Orthorhombic HfNb2Zr3Zn6 from first principles

HfNb2Zr3Zn6 was modelled from HfZrCd2 (P4mm; itself made from HfCd by substitution) by replacing Cd by Zn, then replacing 66.7% of the Hf by Nb in an ordered pattern.

The geometry is from PBE (VASP, 450 eV cutoff) under symmetry constraints. Values from the machine-learned potential SevenNet-0 follow a separate relaxation.

Computing times, on virtual CPUs of a shared server
Method | k-points | One run
PBE (VASP) | 8×8×4 | 2.8 min on 6 CPUs
SevenNet-0 | n/a | under 1 s on 1 CPU
One run is the wall time to compute the 12-atom cell from scratch, at fixed geometry with those k-points, plus any analysis of its bands, orbitals and charges, which differs between methods.

The density of states is a broadened average over interpolated bands, and can be 20% or more from the value at the Fermi level itself.

data_HfNb2Zr3Zn6
_symmetry_space_group_name_H-M 'Cmm2'
_symmetry_Int_Tables_number 35
_cell_length_a 4.225
_cell_length_b 12.603
_cell_length_c 8.045
_cell_angle_alpha 90
_cell_angle_beta 90
_cell_angle_gamma 90
loop_
_atom_site_label
_atom_site_fract_x
_atom_site_fract_y
_atom_site_fract_z
Zr1 0 0.3329 0.8574
Zr2 0 0 0.8606
Zn1 0 0.3331 0.3963
Zn2 0 0 0.3923
Zn3 0 0.1648 0.597
Zn4 0 0.5 0.5977
Nb1 0 0.1721 0.1503
Hf1 0 0.5 0.1472

At 0 K, SevenNet-0 finds no imaginary vibration in a supercell of 48 atoms.

Property | PBE | SevenNet-0
Formation energy (eV/atom) | −0.095 | −0.119
Volume per atom (Å³) | 17.85 | 18.13
Bulk modulus (GPa) | n/a | 75
Density of states within 0.4 eV of E_F (states/eV per atom) | 0.71 | n/a

It has no band gap in PBE, and the states at the Fermi level are mainly Zr d and Nb d.